Relaxed structures: Ge2As2Te5

The amount of Lu in Ge2As2Te5 was varied, by putting it in place of one Te atom (next to 3 As) in cells of 36 and 9 atoms. In each cell the atoms and the lattice relaxed.

Lu substituting for Te (next to 3 As) in Ge2As2Te5 (P-3m1), 5% Lu, relaxed in r2SCAN+rVV10:
{"group": "P3m1", "cell": {"a": 8.19, "c": 16.901}, "sites": [["As", "1b", "1/3", "2/3", 0.3274], ["As", "1b", "1/3", "2/3", 0.7048], ["As", "3d", 0.3128, 0.1564, 0.3444], ["As", "3d", 0.3236, 0.1618, 0.6687], ["Ge", "1a", 0, 0, 0.1183], ["Ge", "1c", "2/3", "1/3", 0.9063], ["Ge", "3d", 0.1676, 0.3352, 0.8942], ["Ge", "3d", 0.502, 0.0039, 0.1137], ["Lu", "1a", 0, 0, 0.4616], ["Te", "1a", 0, 0, 0.7735], ["Te", "1b", "1/3", "2/3", 0.9849], ["Te", "1c", "2/3", "1/3", 0.1988], ["Te", "1c", "2/3", "1/3", 0.5745], ["Te", "3d", 0.1656, 0.3312, 0.5741], ["Te", "3d", 0.1676, 0.3351, 0.2044], ["Te", "3d", 0.3296, 0.1648, 0.9886], ["Te", "3d", 0.5018, 0.0035, 0.7792], ["Te", "3d", 0.5035, 0.0071, 0.4161]]}

Lu substituting for Te (next to 3 As) in Ge2As2Te5 (P-3m1), 5% Lu, relaxed in rVV10:
{"group": "P3m1", "cell": {"a": 8.397, "c": 17.23}, "sites": [["As", "1b", "1/3", "2/3", 0.3327], ["As", "1b", "1/3", "2/3", 0.7012], ["As", "3d", 0.3126, 0.1563, 0.3458], ["As", "3d", 0.3236, 0.1618, 0.6657], ["Ge", "1a", 0, 0, 0.121], ["Ge", "1c", "2/3", "1/3", 0.9063], ["Ge", "3d", 0.1673, 0.3347, 0.8949], ["Ge", "3d", 0.5021, 0.0041, 0.1175], ["Lu", "1a", 0, 0, 0.4616], ["Te", "1a", 0, 0, 0.7687], ["Te", "1b", "1/3", "2/3", 0.9841], ["Te", "1c", "2/3", "1/3", 0.2022], ["Te", "1c", "2/3", "1/3", 0.5712], ["Te", "3d", 0.1654, 0.3309, 0.5713], ["Te", "3d", 0.1669, 0.3338, 0.2071], ["Te", "3d", 0.3304, 0.1652, 0.9883], ["Te", "3d", 0.5016, 0.0032, 0.775], ["Te", "3d", 0.5031, 0.0062, 0.418]]}

Lu substituting for Te (next to 3 As) in Ge2As2Te5 (P-3m1), 20% Lu, relaxed in r2SCAN+rVV10:
9
Lattice="4.0872 0 0 -2.0436 3.5396 0 0 0 16.5541" pbc="T T T"
Ge 0 2.36 2.034
Te 2.044 1.18 3.477
As 0 0 5.844
Lu 0 2.36 7.224
Te 2.044 1.18 9.257
As 0 0 11.146
Te 0 2.36 12.703
Ge 2.044 1.18 14.805
Te 0 0 16.281

Lu substituting for Te (next to 3 As) in Ge2As2Te5 (P-3m1), 20% Lu, relaxed in rVV10:
9
Lattice="4.1512 0 0 -2.0756 3.595 0 0 0 17.3884" pbc="T T T"
Ge 0 2.397 2.173
Te 2.076 1.198 3.651
As 0 0 6.19
Lu 0 2.397 7.645
Te 2.076 1.198 9.682
As 0 0 11.678
Te 0 2.397 13.25
Ge 2.076 1.198 15.585
Te 0 0 17.088
